Relaxed structures: ZrSSe

The amount of Te in ZrSSe was varied, by putting it in place of one S atom (site 2 of 2) in cells of 48, 24 and 12 atoms. In each cell the atoms and the lattice relaxed.

ZrSSe (Pmn21), relaxed in rev-vdW-DF2 (VASP):
{"group": "Pmn2_1", "cell": {"a": 3.717, "b": 6.42, "c": 12.2}, "sites": [["S", "2a", 0, 0.0945, 0.6151], ["S", "2a", 0, 0.7356, 0.88], ["Se", "2a", 0, 0.4027, 0.1298], ["Se", "2a", 0, 0.7623, 0.3649], ["Zr", "2a", 0, 0.0658, 0.999], ["Zr", "2a", 0, 0.4251, 0.4962]]}

Te substituting for S (site 2 of 2) in ZrSSe (Pmn21), 6.25% Te, relaxed in r2SCAN+D3(BJ) (our DFT code):
48
Lattice="-7.4794 6.472 0.0386 7.4794 6.472 0.0386 0 -6.5433 -12.3843" pbc="T T T"
Zr 0 -6.03 -12.307
Zr -3.726 0.391 -12.34
Zr 0 0.389 -12.33
Zr 3.726 0.391 -12.34
Zr -1.916 3.67 -12.277
Zr 1.916 3.67 -12.277
S -5.624 -0.667 -10.938
S 5.624 -0.667 -10.938
S -1.869 -0.645 -10.93
S 1.869 -0.645 -10.93
Se 0 -3.866 -10.765
Se 0 2.569 -10.75
Se -3.773 2.538 -10.73
Se 3.773 2.538 -10.73
Se 0 -1.607 -7.828
Se -3.728 4.87 -7.783
Se 0 4.866 -7.764
Se 3.728 4.87 -7.783
S -5.609 1.634 -7.627
S -1.862 1.65 -7.632
S 1.862 1.65 -7.632
S 5.609 1.634 -7.627
Zr -1.873 -0.5 -6.229
Zr 1.873 -0.5 -6.229
Zr -3.736 2.672 -6.237
Zr 0 2.679 -6.207
Zr 3.736 2.672 -6.237
Zr -1.869 5.971 -6.154
Zr 1.869 5.971 -6.154
Zr 0 9.148 -6.198
S 0 0.523 -4.817
S -3.749 7.004 -4.768
S 0 7.013 -4.758
S 3.749 7.004 -4.768
Se -5.599 3.778 -4.642
Se -1.875 3.777 -4.607
Se 1.875 3.777 -4.607
Se 5.599 3.778 -4.642
Te 0 11.297 -1.76
Se -1.876 1.605 -1.567
Se 1.876 1.605 -1.567
Se -1.878 8.047 -1.537
Se 1.878 8.047 -1.537
S -3.732 4.805 -1.377
S 0 4.812 -1.39
S 3.732 4.805 -1.377
Zr -1.866 3.764 0.005
Zr 1.866 3.764 0.005

Te substituting for S (site 2 of 2) in ZrSSe (Pmn21), 6.25% Te, relaxed in rVV10 (our DFT code):
48
Lattice="-7.5481 6.5323 0.045 7.5481 6.5323 0.045 0 -6.6164 -12.3807" pbc="T T T"
Zr 0 -6.101 -12.286
Zr 0 0.377 -12.327
Zr -1.934 3.694 -12.256
Zr 1.934 3.694 -12.256
S -5.672 -0.686 -10.911
S -1.885 -0.664 -10.913
S 1.885 -0.664 -10.913
S 5.672 -0.686 -10.911
Se 0 -3.914 -10.729
Se -3.811 2.543 -10.688
Se 3.811 2.543 -10.688
Se 0 2.571 -10.706
Se 0 -1.627 -7.858
Se -3.759 4.911 -7.805
Se 0 4.908 -7.781
Se 3.759 4.911 -7.805
S -5.66 1.644 -7.634
S 5.66 1.644 -7.634
S -1.878 1.664 -7.639
S 1.878 1.664 -7.639
Zr -1.891 -0.508 -6.224
Zr 1.891 -0.508 -6.224
Zr -3.769 2.69 -6.228
Zr 0 2.699 -6.192
Zr 3.769 2.69 -6.228
Zr 0 9.226 -6.183
Zr -1.886 6.023 -6.133
Zr 1.886 6.023 -6.133
S 0 0.518 -4.794
S -3.786 7.061 -4.734
S 0 7.072 -4.722
S 3.786 7.061 -4.734
Se -5.648 3.811 -4.602
Se -1.893 3.811 -4.559
Se 1.893 3.811 -4.559
Se 5.648 3.811 -4.602
Te 0 11.405 -1.77
Se -1.891 1.618 -1.601
Se 1.891 1.618 -1.601
Se -1.894 8.126 -1.568
Se 1.894 8.126 -1.568
S -3.77 4.847 -1.395
S 3.77 4.847 -1.395
S 0 4.855 -1.412
Zr -1.883 3.796 -0.004
Zr 1.883 3.796 -0.004
Zr -3.755 6.997 0.045
Zr 3.755 6.997 0.045

Te substituting for S (site 2 of 2) in ZrSSe (Pmn21), 6.25% Te, relaxed in r2SCAN+D3(BJ)-ATM (our DFT code):
48
Lattice="-7.4869 6.4818 0.0406 7.4869 6.4818 0.0406 0 -6.5564 -12.4801" pbc="T T T"
Zr 0 -6.04 -12.408
Zr -3.731 0.391 -12.43
Zr 0 0.39 -12.422
Zr 3.731 0.391 -12.43
Zr -1.918 3.675 -12.373
Zr 1.918 3.675 -12.373
S -5.63 -0.669 -11.035
S 5.63 -0.669 -11.035
S -1.871 -0.645 -11.024
S 1.871 -0.645 -11.024
Se 0 -3.877 -10.856
Se -3.776 2.542 -10.82
Se 3.776 2.542 -10.82
Se 0 2.572 -10.844
Se 0 -1.614 -7.877
Se -3.732 4.872 -7.831
Se 0 4.87 -7.813
Se 3.732 4.872 -7.831
S -5.614 1.631 -7.675
S -1.865 1.647 -7.678
S 1.865 1.647 -7.678
S 5.614 1.631 -7.675
Zr -1.875 -0.505 -6.278
Zr 1.875 -0.505 -6.278
Zr -3.74 2.671 -6.282
Zr 0 2.678 -6.255
Zr 3.74 2.671 -6.282
Zr -1.871 5.975 -6.204
Zr 1.871 5.975 -6.204
Zr 0 9.157 -6.24
S 0 0.518 -4.868
S -3.752 7.008 -4.817
S 0 7.016 -4.807
S 3.752 7.008 -4.817
Se -5.605 3.782 -4.686
Se -1.877 3.782 -4.655
Se 1.877 3.782 -4.655
Se 5.605 3.782 -4.686
Te 0 11.316 -1.764
Se -1.88 1.614 -1.565
Se 1.88 1.614 -1.565
Se -1.88 8.061 -1.533
Se 1.88 8.061 -1.533
S -3.732 4.817 -1.371
S 0 4.824 -1.383
S 3.732 4.817 -1.371
Zr -1.867 3.773 0.012
Zr 1.867 3.773 0.012

Te substituting for S (site 2 of 2) in ZrSSe (Pmn21), 6.25% Te, relaxed in HSE06+D3(BJ) (our DFT code):
48
Lattice="-7.3689 6.3742 0.0317 7.3689 6.3742 0.0317 0 -6.4341 -11.9118" pbc="T T T"
Zr 0 -5.928 -11.816
Zr -1.886 3.627 -11.81
Zr 1.886 3.627 -11.81
S -5.528 -0.64 -10.452
S -1.842 -0.622 -10.47
S 1.842 -0.622 -10.47
S 5.528 -0.64 -10.452
Se 0 -3.777 -10.296
Se -3.726 2.517 -10.268
Se 0 2.537 -10.278
Se 3.726 2.517 -10.268
Se 0 -1.575 -7.596
Se -3.669 4.805 -7.556
Se 3.669 4.805 -7.556
Se 0 4.802 -7.532
S -5.525 1.599 -7.402
S -1.831 1.621 -7.408
S 1.831 1.621 -7.408
S 5.525 1.599 -7.402
Zr -1.846 -0.491 -5.992
Zr 1.846 -0.491 -5.992
Zr -3.677 2.633 -6.006
Zr 0 2.643 -5.969
Zr 3.677 2.633 -6.006
Zr 0 9.011 -5.974
Zr -1.842 5.883 -5.914
Zr 1.842 5.883 -5.914
S 0 0.517 -4.571
S -3.698 6.904 -4.526
S 0 6.916 -4.513
S 3.698 6.904 -4.526
Se -5.513 3.721 -4.411
Se -1.85 3.721 -4.367
Se 1.85 3.721 -4.367
Se 5.513 3.721 -4.411
Te 0 11.134 -1.748
Se -1.839 1.57 -1.576
Se 1.839 1.57 -1.576
Se -1.85 7.932 -1.555
Se 1.85 7.932 -1.555
S -3.686 4.733 -1.4
S 0 4.744 -1.42
S 3.686 4.733 -1.4
Zr -1.839 3.71 -0.014
Zr 1.839 3.71 -0.014
Zr -3.674 6.833 0.029
Zr 0 6.832 0.034
Zr 3.674 6.833 0.029

Te substituting for S (site 2 of 2) in ZrSSe (Pmn21), 12.5% Te, relaxed in r2SCAN+D3(BJ) (our DFT code):
24
Lattice="-3.7538 6.495 0.067 -3.7538 -6.495 -0.067 3.7538 0.1246 12.4264" pbc="T T T"
Zr -3.754 -5.975 0.037
Zr -5.597 -2.714 0.039
Zr -1.911 -2.714 0.039
Zr -3.754 0.497 0.035
S -5.642 -0.57 1.434
S -1.866 -0.57 1.434
Se -3.754 -3.83 1.617
Se -3.754 2.668 1.642
Se -3.754 -1.535 4.55
Se 0 -1.525 4.537
S -1.887 -4.771 4.681
S -1.867 1.724 4.748
Zr -1.874 -0.431 6.15
Zr -3.754 2.753 6.126
Zr 0 2.759 6.167
Zr -1.879 6.064 6.217
S -3.754 0.604 7.542
S 0 0.596 7.561
Se -1.862 -2.639 7.682
Se -1.892 3.856 7.749
Te 0 5.002 10.659
Se -1.874 1.754 10.911
Se 1.874 1.754 10.911
S 0 -1.515 11.054

Te substituting for S (site 2 of 2) in ZrSSe (Pmn21), 12.5% Te, relaxed in rVV10 (our DFT code):
24
Lattice="-3.7891 6.5484 0.0772 -3.7891 -6.5484 -0.0772 3.7891 0.1451 12.4267" pbc="T T T"
Zr -3.789 -6.048 0.041
Zr -5.641 -2.744 0.037
Zr -1.937 -2.744 0.037
Zr -3.789 0.506 0.029
S -5.696 -0.576 1.45
S -1.882 -0.576 1.45
Se -3.789 -3.862 1.647
Se -3.789 2.68 1.678
Se -3.789 -1.534 4.517
Se 0 -1.522 4.501
S -1.907 -4.796 4.656
S -1.882 1.753 4.733
Zr -3.789 2.785 6.118
Zr -1.891 -0.422 6.155
Zr 0 2.795 6.171
Zr -1.898 6.126 6.232
S -3.789 0.617 7.559
S 0 0.608 7.583
Se -1.876 -2.652 7.709
Se -1.913 3.896 7.786
Te 0 5.079 10.637
Se -1.887 1.794 10.88
Se 1.887 1.794 10.88
S 0 -1.513 11.035

Te substituting for S (site 2 of 2) in ZrSSe (Pmn21), 12.5% Te, relaxed in r2SCAN+D3(BJ)-ATM (our DFT code):
24
Lattice="-3.7578 6.5025 0.0695 -3.7578 -6.5025 -0.0695 3.7578 0.1285 12.5208" pbc="T T T"
Zr -3.758 -5.98 0.033
Zr -5.603 -2.716 0.039
Zr -1.912 -2.716 0.039
Zr -3.758 0.498 0.039
S -5.649 -0.57 1.434
S -1.866 -0.57 1.434
Se -3.758 -3.834 1.615
Se -3.758 2.674 1.645
Se -3.758 -1.537 4.594
Se 0 -1.528 4.582
S -1.888 -4.775 4.726
S -1.87 1.728 4.796
Zr -1.877 -0.431 6.194
Zr -3.758 2.757 6.175
Zr 0 2.762 6.213
Zr -1.881 6.071 6.264
S -3.758 0.603 7.587
S 0 0.595 7.604
Se -1.865 -2.641 7.727
Se -1.893 3.861 7.797
Te 0 5.012 10.753
Se -1.875 1.762 11.008
Se 1.875 1.762 11.008
S 0 -1.51 11.152

Te substituting for S (site 2 of 2) in ZrSSe (Pmn21), 12.5% Te, relaxed in HSE06+D3(BJ) (our DFT code):
24
Lattice="-3.6922 6.39 0.0549 -3.6922 -6.39 -0.0549 3.6922 0.1042 11.971" pbc="T T T"
Zr -3.692 -5.873 0.048
Zr -5.507 -2.67 0.038
Zr -1.877 -2.67 0.038
Zr -3.692 0.485 0.015
S -5.538 -0.557 1.441
S -1.846 -0.557 1.441
Se -3.692 -3.762 1.629
Se -3.692 2.622 1.633
Se -3.692 -1.515 4.332
Se 0 -1.503 4.314
S -1.861 -4.714 4.455
S -1.832 1.677 4.51
Zr -1.843 -0.433 5.938
Zr -3.692 2.699 5.887
Zr 0 2.706 5.944
Zr -1.849 5.957 5.993
S -3.692 0.595 7.336
S 0 0.582 7.363
Se -1.824 -2.611 7.472
Se -1.868 3.779 7.526
Te 0 4.904 10.204
Se -1.853 1.703 10.432
Se 1.853 1.703 10.432
S 0 -1.513 10.572

Te substituting for S (site 2 of 2) in ZrSSe (Pmn21), 25% Te, relaxed in r2SCAN+D3(BJ) (our DFT code):
12
Lattice="3.7716 0 0 0 6.5168 0.089 0 0.1653 12.5466" pbc="T T T"
Zr 0 0.543 0.14
Zr 1.886 3.788 0.195
S 1.886 5.944 1.557
Se 0 2.698 1.725
Se 0 4.993 4.674
S 1.886 1.739 4.797
Zr 0 2.77 6.195
Zr 1.886 6.092 6.275
S 0 0.603 7.587
Se 1.886 3.867 7.794
Te 0 5.073 10.848
Se 1.886 1.811 11.104

Te substituting for S (site 2 of 2) in ZrSSe (Pmn21), 25% Te, relaxed in rVV10 (our DFT code):
12
Lattice="3.7939 0 0 0 6.5693 0.1136 0 0.2137 12.5753" pbc="T T T"
Zr 0 0.546 0.149
Zr 1.897 3.814 0.224
S 1.897 5.986 1.6
Se 0 2.71 1.78
Se 0 5.062 4.667
S 1.897 1.783 4.793
Zr 0 2.815 6.213
Zr 1.897 6.166 6.313
S 0 0.625 7.623
Se 1.897 3.916 7.857
Te 0 5.172 10.855
Se 1.897 1.884 11.106

Te substituting for S (site 2 of 2) in ZrSSe (Pmn21), 25% Te, relaxed in rev-vdW-DF2 (VASP):
12
Lattice="3.7393 0 0 0 6.4739 0.1008 0 0.1871 12.538" pbc="T T T"
Zr 0 0.542 0.146
Zr 1.87 3.76 0.205
S 1.87 5.897 1.59
Se 0 2.674 1.763
Se 0 4.974 4.647
S 1.87 1.743 4.772
Zr 0 2.763 6.198
Zr 1.87 6.064 6.284
S 0 0.608 7.611
Se 1.87 3.851 7.833
Te 0 5.073 10.809
Se 1.87 1.824 11.062

Te substituting for S (site 2 of 2) in ZrSSe (Pmn21), 25% Te, relaxed in r2SCAN+D3(BJ)-ATM (our DFT code):
12
Lattice="3.7764 0 0 0 6.5253 0.0921 0 0.1704 12.6347" pbc="T T T"
Zr 0 0.545 0.141
Zr 1.888 3.795 0.196
S 1.888 5.952 1.559
Se 0 2.703 1.726
Se 0 4.999 4.719
S 1.888 1.745 4.843
Zr 0 2.775 6.241
Zr 1.888 6.101 6.32
S 0 0.603 7.628
Se 1.888 3.874 7.84
Te 0 5.087 10.937
Se 1.888 1.821 11.196

Te substituting for S (site 2 of 2) in ZrSSe (Pmn21), 25% Te, relaxed in HSE06+D3(BJ) (our DFT code):
12
Lattice="3.7179 0 0 0 6.4061 0.0815 0 0.1546 12.0668" pbc="T T T"
Zr 0 0.526 0.119
Zr 1.859 3.716 0.187
S 1.859 5.851 1.548
Se 0 2.647 1.721
Se 0 4.92 4.435
S 1.859 1.707 4.554
Zr 0 2.723 5.957
Zr 1.859 5.988 6.045
S 0 0.601 7.373
Se 1.859 3.796 7.563
Te 0 4.966 10.363
Se 1.859 1.765 10.597
